Relaxed structures: Co4Ni

The outermost plane of Co on both faces of a (110) film of Co4Ni was replaced by Fe, Cu or Ru. The film has 10 atoms in its cell. They relaxed, at the in-plane lattice that an earlier step gave it.

A (110) film of Co4Ni, about 8 Å thick ({210} on the underlying cubic axes), spin-polarized, relaxed in PBEsol (VASP):
10
Lattice="3.4751 0 0 -1.7376 3.8608 0 0 0 19.9316" pbc="T T F"
Co 1.738 3.011 6.602
Co 0 1.536 7.28
Ni 1.738 0.009 8.005
Co 1.738 2.312 8.8
Co 0 0.771 9.57
Co 0 3.09 10.361
Co 1.738 1.548 11.131
Ni 1.738 3.852 11.926
Co 0 2.325 12.651
Co 1.738 0.849 13.329

A (110) film of Co4Ni, about 8 Å thick ({210} on the underlying cubic axes), with Fe for the outermost Co, spin-polarized, relaxed in PBEsol (VASP):
10
Lattice="3.4751 0 0 -1.7376 3.8608 0 0 0 19.7274" pbc="T T F"
Fe 1.738 2.991 6.466
Co 0 1.521 7.203
Ni 1.738 0.007 7.88
Co 1.738 2.309 8.709
Co 0 0.769 9.48
Co 0 3.091 10.247
Co 1.738 1.552 11.018
Ni 1.738 3.854 11.847
Co 0 2.339 12.524
Fe 1.738 0.87 13.261

A (110) film of Co4Ni, about 8 Å thick ({210} on the underlying cubic axes), with Cu for the outermost Co, spin-polarized, relaxed in PBEsol (VASP):
10
Lattice="3.4751 0 0 -1.7376 3.8608 0 0 0 19.7274" pbc="T T F"
Cu 1.738 3.083 6.41
Co 0 1.557 7.257
Ni 1.738 0.018 7.897
Co 1.738 2.299 8.71
Co 0 0.758 9.461
Co 0 3.103 10.266
Co 1.738 1.562 11.017
Ni 1.738 3.843 11.83
Co 0 2.304 12.471
Cu 1.738 0.777 13.317

A (110) film of Co4Ni, about 8 Å thick ({210} on the underlying cubic axes), with Ru for the outermost Co, spin-polarized, relaxed in PBEsol (VASP):
10
Lattice="3.4751 0 0 -1.7376 3.8608 0 0 0 19.7274" pbc="T T F"
Ru 1.738 3.002 6.368
Co 0 1.512 7.135
Ni 1.738 0.008 7.92
Co 1.738 2.304 8.698
Co 0 0.774 9.471
Co 0 3.087 10.256
Co 1.738 1.557 11.029
Ni 1.738 3.853 11.807
Co 0 2.349 12.593
Ru 1.738 0.859 13.359
